Relaxed structures: NaLuBi2O6

In NaLuBi2O6, every Bi atom was replaced by P, As or Sb. Each began in the structure of NaLuBi2O6, and the atoms and the lattice relaxed within its symmetry.

NaLuBi2O6 (R3), relaxed in WC (SIESTA):
{"group": "R3", "cell": {"a": 5.78, "c": 15.557}, "sites": [["Bi", "3a", 0, 0, 0.2733], ["Bi", "3a", 0, 0, 0.7832], ["Lu", "3a", 0, 0, 0.4867], ["Na", "3a", 0, 0, 0.9985], ["O", "9b", 0.0272, 0.6261, 0.0536], ["O", "9b", 0.047, 0.3658, 0.5428]]}

NaLuP2O6 (R3), relaxed in PBEsol (our DFT code):
{"group": "R3", "cell": {"a": 5.225, "c": 17.623}, "sites": [["Lu", "3a", 0, 0, 0.4913], ["Na", "3a", 0, 0, 0.9714], ["O", "9b", 0.0055, 0.286, 0.2158], ["O", "9b", 0.0651, 0.6976, 0.4064], ["P", "3a", 0, 0, 0.2534], ["P", "3a", 0, 0, 0.7481]]}

NaLuP2O6 (R3), relaxed in r2SCAN+D3(BJ)-ATM (our DFT code):
{"group": "R3", "cell": {"a": 5.195, "c": 17.569}, "sites": [["Lu", "3a", 0, 0, 0.5089], ["Na", "3a", 0, 0, 0.0285], ["O", "9b", 0.0175, 0.7243, 0.2603], ["O", "9b", 0.0535, 0.3804, 0.45], ["P", "3a", 0, 0, 0.2553], ["P", "3a", 0, 0, 0.7455]]}

NaLuP2O6 (R3), relaxed in WC (SIESTA):
{"group": "R3", "cell": {"a": 5.214, "c": 17.122}, "sites": [["Lu", "3a", 0, 0, 0.5097], ["Na", "3a", 0, 0, 0.023], ["O", "9b", 0.0065, 0.2908, 0.7849], ["O", "9b", 0.0314, 0.7296, 0.2624], ["P", "3a", 0, 0, 0.2484], ["P", "3a", 0, 0, 0.7462]]}

NaLuAs2O6 (R3), unstable to distortion according to a learned potential, relaxed in PBEsol (our DFT code):
{"group": "R3", "cell": {"a": 5.337, "c": 16.005}, "sites": [["As", "3a", 0, 0, 0.2529], ["As", "3a", 0, 0, 0.7785], ["Lu", "3a", 0, 0, 0.4822], ["Na", "3a", 0, 0, 0.9973], ["O", "9b", 0.0053, 0.3884, 0.5396], ["O", "9b", 0.0699, 0.7176, 0.4005]]}

NaLuAs2O6 (R3), unstable to distortion according to a learned potential, relaxed in r2SCAN+D3(BJ)-ATM (our DFT code):
{"group": "R3", "cell": {"a": 5.32, "c": 16.134}, "sites": [["As", "3a", 0, 0, 0.2234], ["As", "3a", 0, 0, 0.7473], ["Lu", "3a", 0, 0, 0.5175], ["Na", "3a", 0, 0, 0.0058], ["O", "9b", 0.0216, 0.623, 0.9318], ["O", "9b", 0.0511, 0.3346, 0.7932]]}

NaLuAs2O6 (R3), unstable to distortion according to a learned potential, relaxed in WC (SIESTA):
{"group": "R3", "cell": {"a": 5.384, "c": 15.643}, "sites": [["As", "3a", 0, 0, 0.2571], ["As", "3a", 0, 0, 0.7776], ["Lu", "3a", 0, 0, 0.4844], ["Na", "3a", 0, 0, 0.9982], ["O", "9b", 0.0114, 0.389, 0.5409], ["O", "9b", 0.0716, 0.7251, 0.397]]}

NaLuSb2O6 (R3), relaxed in PBEsol (our DFT code) (doubtful: two programs disagree under PBEsol):
{"group": "R3", "cell": {"a": 5.566, "c": 15.484}, "sites": [["Lu", "3a", 0, 0, 0.5188], ["Na", "3a", 0, 0, 0.9953], ["O", "9b", 0.0006, 0.6063, 0.9416], ["O", "9b", 0.0499, 0.3623, 0.7951], ["Sb", "3a", 0, 0, 0.2133], ["Sb", "3a", 0, 0, 0.7316]]}

NaLuSb2O6 (R3), relaxed in r2SCAN+D3(BJ)-ATM (our DFT code):
{"group": "R3", "cell": {"a": 5.535, "c": 16.087}, "sites": [["Lu", "3a", 0, 0, 0.5268], ["Na", "3a", 0, 0, 0.9965], ["O", "9b", 0.0103, 0.625, 0.9356], ["O", "9b", 0.0488, 0.357, 0.7958], ["Sb", "3a", 0, 0, 0.2113], ["Sb", "3a", 0, 0, 0.74]]}

NaLuSb2O6 (R3), relaxed in WC (SIESTA) (doubtful: it relaxed to a cell whose proportions differ from the given one's by over 8%):
{"group": "R3", "cell": {"a": 5.631, "c": 15.254}, "sites": [["Lu", "3a", 0, 0, 0.4864], ["Na", "3a", 0, 0, 0.0025], ["O", "9b", 0.0076, 0.2937, 0.8732], ["O", "9b", 0.0084, 0.6083, 0.0548], ["Sb", "3a", 0, 0, 0.2731], ["Sb", "3a", 0, 0, 0.7849]]}

NaLuSb2O6 (R3), held on the lattice of NaLuBi2O6, relaxed in r2SCAN (our DFT code):
{"group": "R3", "cell": {"a": 5.719, "c": 15.528}, "sites": [["Lu", "3a", 0, 0, 0.4741], ["Na", "3a", 0, 0, 0.0071], ["O", "9b", 0.0227, 0.3836, 0.5373], ["O", "9b", 0.062, 0.7177, 0.3968], ["Sb", "3a", 0, 0, 0.2588], ["Sb", "3a", 0, 0, 0.7884]]}

NaLuSb2O6 (R3), held on the lattice of NaLuBi2O6, relaxed in PBEsol (our DFT code):
{"group": "R3", "cell": {"a": 5.721, "c": 15.487}, "sites": [["Lu", "3a", 0, 0, 0.5226], ["Na", "3a", 0, 0, 0.9916], ["O", "9b", 0.0049, 0.6053, 0.9389], ["O", "9b", 0.0494, 0.3576, 0.796], ["Sb", "3a", 0, 0, 0.2125], ["Sb", "3a", 0, 0, 0.7376]]}

NaLuSb2O6 (R3), held on the lattice of NaLuBi2O6, relaxed in r2SCAN+D3(BJ)-ATM (our DFT code):
{"group": "R3", "cell": {"a": 5.708, "c": 15.452}, "sites": [["Lu", "3a", 0, 0, 0.5251], ["Na", "3a", 0, 0, 0.9934], ["O", "9b", 0.0105, 0.6156, 0.9371], ["O", "9b", 0.0504, 0.357, 0.7957], ["Sb", "3a", 0, 0, 0.2118], ["Sb", "3a", 0, 0, 0.7403]]}

NaLuSb2O6 (R3), held on the lattice of NaLuBi2O6, relaxed in WC (SIESTA):
{"group": "R3", "cell": {"a": 5.78, "c": 15.556}, "sites": [["Lu", "3a", 0, 0, 0.4817], ["Na", "3a", 0, 0, 0.0051], ["O", "9b", 0.0045, 0.6012, 0.0583], ["O", "9b", 0.0143, 0.3017, 0.872], ["Sb", "3a", 0, 0, 0.2673], ["Sb", "3a", 0, 0, 0.7858]]}
